Crystal record: Hf2Ag7Au (Amm2)

Hf2Ag7Au was derived from NbAu4 (I4/mmm) by replacing Nb by Hf, then replacing 87.5% of the Au by Ag in an ordered pattern.

Method
r2SCAN: meta-GGA DFT (our DFT code), gave the structure
HSE06: hybrid DFT (our DFT code), relaxed for itself
PBEsol: plane-wave DFT (VASP), relaxed for itself

Computing times, on virtual CPUs of a shared AMD EPYC server
Method | k-points | One run
r2SCAN (our DFT code) | 6×6×6 | 2.9 min on 1 CPU
PBEsol (VASP) | 6×6×6 | not given
r2SCAN+SOC (our DFT code) | 6×6×6 | 3.3 min on 4 CPUs
HSE06 (our DFT code) | 6×6×6 | 2.2 min on 8 CPUs
One run is the wall time to compute the 10-atom cell from scratch, at fixed geometry with those k-points, plus any analysis of its bands, orbitals and charges, which differs between methods.

HSE06 tends to make a metal's bands too wide and its moments too large, so a GGA is often nearer to measurement. The density of states is a broadened average over interpolated bands, and can be 20% or more from the value at the Fermi level itself.

Structure
{"space_group": "Amm2 (No. 38)", "abc_angstrom": [4.959, 4.958, 14.77], "angles": [90, 90, 90], "sites": [["Hf", "2a", 0, 0, 0.9983], ["Hf", "2b", 0.5, 0, 0.5037], ["Ag", "2a", 0, 0, 0.7992], ["Ag", "2b", 0.5, 0, 0.3004], ["Au", "2b", 0.5, 0, 0.6976], ["Ag", "2a", 0, 0, 0.2004], ["Ag", "2a", 0, 0, 0.6032], ["Ag", "2b", 0.5, 0, 0.1032], ["Ag", "2b", 0.5, 0, 0.8966], ["Ag", "2a", 0, 0, 0.3976]]}

Stability
At 0 K, the machine-learned potential PET-MAD-S 1.6 finds a vibration that is very soft or unstable. Its r2SCAN energy of mixing from HfAu4 and HfAg4 in the I4/mmm structure is +14 meV/atom.

Properties
Formation energy (eV/atom): r2SCAN gives 0.020, HSE06 gives 0.041, PBEsol gives −0.024
Volume per atom (Å³): r2SCAN gives 18.16, HSE06 gives 18.46, PBEsol gives 17.56
Density of states within 0.4 eV of E_F (states/eV per atom): r2SCAN gives 0.51, HSE06 gives 0.46, PBEsol gives 0.51

It has no band gap in r2SCAN, and the states at the Fermi level are mainly Hf d. It has none in HSE06 either.